IrCo2NiGa4 (R-3m)

The starting structure is a calculated one from the Alexandria database (agm004800397).

Structure relaxed by r2SCAN in our DFT code. Relaxed separately: the hybrid HSE06 (our DFT code) and PBEsol (our DFT code).

Computing times, on virtual CPUs of a shared AMD EPYC server
Method | k-points | One run
r2SCAN (our DFT code) | 10×10×10 | 2.5 min on 1 CPU
PBEsol (our DFT code) | 10×10×10 | 94 s on 1 CPU
r2SCAN (our DFT code, second run) | 10×10×10 | 82 s on 1 CPU
HSE06 (our DFT code) | 8×8×8 | 47 s on 16 CPUs
HSE12s (our DFT code) | 8×8×8 | 53 s on 16 CPUs
PBEsol+DMFT (w2dynamics) | 10×10×10 | not given
One run is the wall time to compute the 8-atom cell from scratch, at fixed geometry with those k-points, plus any analysis of its bands, orbitals and charges, which differs between methods. DMFT's k-points and times are for primitive cells, which can have fewer atoms, and one run covers its bands and all the iterations of its loop.

r2SCAN tends to overstate a metal's moments. HSE06 tends to make a metal's bands too wide and its moments too large, so a GGA is often nearer to measurement. The density of states is a broadened average over interpolated bands, and can be 20% or more from the value at the Fermi level itself. Bulk IrCo2NiGa4 was computed with parallel spins. At its relaxed geometry under PBEsol, one antiparallel start ends within 15 meV per magnetic atom, so the true order is left open. That test may not hold for r2SCAN, which finds much larger moments.

data_IrCo2NiGa4
_symmetry_space_group_name_H-M 'R-3m'
_symmetry_Int_Tables_number 166
_cell_length_a 4.133
_cell_length_b 4.133
_cell_length_c 20.265
_cell_angle_alpha 90
_cell_angle_beta 90
_cell_angle_gamma 120
loop_
_atom_site_label
_atom_site_fract_x
_atom_site_fract_y
_atom_site_fract_z
Co1 0 0 0.2511
Ni1 0 0 0
Ga1 0 0 0.1221
Ga2 0 0 0.3724
Ir1 0 0 0.5

At 0 K, PBEsol finds no imaginary vibration at the zone centre.

Property | r2SCAN | HSE06 | PBEsol
Formation energy (eV/atom) | −0.307 | n/a | −0.346
Spin moment per atom (μB) | 0.27 | 0.35 | 0.17
Volume per atom (Å³) | 12.49 | n/a | 12.26
Bulk modulus (GPa) | 183 | n/a | 199
Density of states at E_F (states/eV per atom) | 0.25 | 0.24 | 0.49
Shear modulus (GPa) | 78 | n/a | 62

It has no band gap in r2SCAN. It has none in HSE06 or HSE12s either. GAM in the program VASP disagrees on the formation energy, giving −0.558 eV/atom. Dynamical mean-field theory (PBEsol+DMFT in w2dynamics; U = 7.3 eV and J = 0.88 eV on Co d; U = 8.5 eV and J = 0.93 eV on Ni d) describes the paramagnet at 600 K. Such results depend on U and J. The paramagnet is a Fermi liquid. It has a mass enhancement of 1.6 and no large unscreened d moment.